Relaxed structures: MnCo2Sn

Biaxial strain was applied to MnCo2Sn in the (001) plane. Positive strain is tensile. The atoms and the rest of the lattice relaxed, so that the only stress is the imposed one.

MnCo2Sn (Fm-3m), -3% biaxial strain in the (001) plane, spin-polarized, relaxed in r2SCAN (our DFT code):
{"group": "I4/mmm", "cell": {"a": 4.082, "c": 6.164}, "sites": [["Co", "4d", 0, 0.5, 0.25], ["Mn", "2a", 0, 0, 0], ["Sn", "2b", 0, 0, 0.5]]}

MnCo2Sn (Fm-3m), -3% biaxial strain in the (001) plane, spin-polarized, relaxed in PBEsol (our DFT code):
{"group": "I4/mmm", "cell": {"a": 4.047, "c": 6.137}, "sites": [["Co", "4d", 0, 0.5, 0.25], ["Mn", "2a", 0, 0, 0], ["Sn", "2b", 0, 0, 0.5]]}

MnCo2Sn (Fm-3m), -3% biaxial strain in the (001) plane, spin-polarized, relaxed in LDA (VASP):
{"group": "I4/mmm", "cell": {"a": 4.01, "c": 6.102}, "sites": [["Co", "4d", 0, 0.5, 0.25], ["Mn", "2a", 0, 0, 0], ["Sn", "2b", 0, 0, 0.5]]}

MnCo2Sn (Fm-3m), -3% biaxial strain in the (001) plane, spin-polarized, relaxed in HSE06 (our DFT code) (doubtful):
{"group": "I4/mmm", "cell": {"a": 4.258, "c": 6.416}, "sites": [["Co", "4d", 0, 0.5, 0.25], ["Mn", "2a", 0, 0, 0], ["Sn", "2b", 0, 0, 0.5]]}

MnCo2Sn (Fm-3m), -1.5% biaxial strain in the (001) plane, spin-polarized, relaxed in r2SCAN (our DFT code):
{"group": "I4/mmm", "cell": {"a": 4.145, "c": 6.052}, "sites": [["Co", "4d", 0, 0.5, 0.25], ["Mn", "2a", 0, 0, 0], ["Sn", "2b", 0, 0, 0.5]]}

MnCo2Sn (Fm-3m), -1.5% biaxial strain in the (001) plane, spin-polarized, relaxed in PBEsol (our DFT code):
{"group": "I4/mmm", "cell": {"a": 4.11, "c": 6.014}, "sites": [["Co", "4d", 0, 0.5, 0.25], ["Mn", "2a", 0, 0, 0], ["Sn", "2b", 0, 0, 0.5]]}

MnCo2Sn (Fm-3m), -1.5% biaxial strain in the (001) plane, spin-polarized, relaxed in LDA (VASP):
{"group": "I4/mmm", "cell": {"a": 4.072, "c": 5.961}, "sites": [["Co", "4d", 0, 0.5, 0.25], ["Mn", "2a", 0, 0, 0], ["Sn", "2b", 0, 0, 0.5]]}

MnCo2Sn (Fm-3m), -1.5% biaxial strain in the (001) plane, spin-polarized, relaxed in HSE06 (our DFT code) (doubtful):
{"group": "I4/mmm", "cell": {"a": 4.324, "c": 6.31}, "sites": [["Co", "4d", 0, 0.5, 0.25], ["Mn", "2a", 0, 0, 0], ["Sn", "2b", 0, 0, 0.5]]}

MnCo2Sn (Fm-3m), +1.5% biaxial strain in the (001) plane, spin-polarized, relaxed in r2SCAN (our DFT code):
{"group": "I4/mmm", "cell": {"a": 4.271, "c": 5.86}, "sites": [["Co", "4d", 0, 0.5, 0.25], ["Mn", "2a", 0, 0, 0], ["Sn", "2b", 0, 0, 0.5]]}

MnCo2Sn (Fm-3m), +1.5% biaxial strain in the (001) plane, spin-polarized, relaxed in PBEsol (our DFT code):
{"group": "I4/mmm", "cell": {"a": 4.235, "c": 5.798}, "sites": [["Co", "4d", 0, 0.5, 0.25], ["Mn", "2a", 0, 0, 0], ["Sn", "2b", 0, 0, 0.5]]}

MnCo2Sn (Fm-3m), +1.5% biaxial strain in the (001) plane, spin-polarized, relaxed in LDA (VASP):
{"group": "I4/mmm", "cell": {"a": 4.196, "c": 5.741}, "sites": [["Co", "4d", 0, 0.5, 0.25], ["Mn", "2a", 0, 0, 0], ["Sn", "2b", 0, 0, 0.5]]}

MnCo2Sn (Fm-3m), +1.5% biaxial strain in the (001) plane, spin-polarized, relaxed in HSE06 (our DFT code) (doubtful):
{"group": "I4/mmm", "cell": {"a": 4.456, "c": 6.138}, "sites": [["Co", "4d", 0, 0.5, 0.25], ["Mn", "2a", 0, 0, 0], ["Sn", "2b", 0, 0, 0.5]]}

MnCo2Sn (Fm-3m), +3% biaxial strain in the (001) plane, spin-polarized, relaxed in r2SCAN (our DFT code):
{"group": "I4/mmm", "cell": {"a": 4.335, "c": 5.783}, "sites": [["Co", "4d", 0, 0.5, 0.25], ["Mn", "2a", 0, 0, 0], ["Sn", "2b", 0, 0, 0.5]]}

MnCo2Sn (Fm-3m), +3% biaxial strain in the (001) plane, spin-polarized, relaxed in PBEsol (our DFT code):
{"group": "I4/mmm", "cell": {"a": 4.298, "c": 5.709}, "sites": [["Co", "4d", 0, 0.5, 0.25], ["Mn", "2a", 0, 0, 0], ["Sn", "2b", 0, 0, 0.5]]}

MnCo2Sn (Fm-3m), +3% biaxial strain in the (001) plane, spin-polarized, relaxed in LDA (VASP):
{"group": "I4/mmm", "cell": {"a": 4.258, "c": 5.65}, "sites": [["Co", "4d", 0, 0.5, 0.25], ["Mn", "2a", 0, 0, 0], ["Sn", "2b", 0, 0, 0.5]]}

MnCo2Sn (Fm-3m), +3% biaxial strain in the (001) plane, spin-polarized, relaxed in HSE06 (our DFT code) (doubtful):
{"group": "I4/mmm", "cell": {"a": 4.522, "c": 6.081}, "sites": [["Co", "4d", 0, 0.5, 0.25], ["Mn", "2a", 0, 0, 0], ["Sn", "2b", 0, 0, 0.5]]}

MnCo2Sn (Fm-3m), +3% biaxial strain in the (001) plane, other dimensions held, spin-polarized, relaxed in r2SCAN (our DFT code):
{"group": "I4/mmm", "cell": {"a": 4.335, "c": 5.951}, "sites": [["Co", "4d", 0, 0.5, 0.25], ["Mn", "2a", 0, 0, 0], ["Sn", "2b", 0, 0, 0.5]]}

MnCo2Sn (Fm-3m), +3% biaxial strain in the (001) plane, other dimensions held, spin-polarized, relaxed in PBEsol (our DFT code):
{"group": "I4/mmm", "cell": {"a": 4.298, "c": 5.901}, "sites": [["Co", "4d", 0, 0.5, 0.25], ["Mn", "2a", 0, 0, 0], ["Sn", "2b", 0, 0, 0.5]]}

MnCo2Sn (Fm-3m), +3% biaxial strain in the (001) plane, other dimensions held, spin-polarized, relaxed in LDA (VASP):
{"group": "I4/mmm", "cell": {"a": 4.258, "c": 5.846}, "sites": [["Co", "4d", 0, 0.5, 0.25], ["Mn", "2a", 0, 0, 0], ["Sn", "2b", 0, 0, 0.5]]}

MnCo2Sn (Fm-3m), +3% biaxial strain in the (001) plane, other dimensions held, spin-polarized, relaxed in HSE06 (our DFT code) (doubtful):
{"group": "I4/mmm", "cell": {"a": 4.522, "c": 6.208}, "sites": [["Co", "4d", 0, 0.5, 0.25], ["Mn", "2a", 0, 0, 0], ["Sn", "2b", 0, 0, 0.5]]}
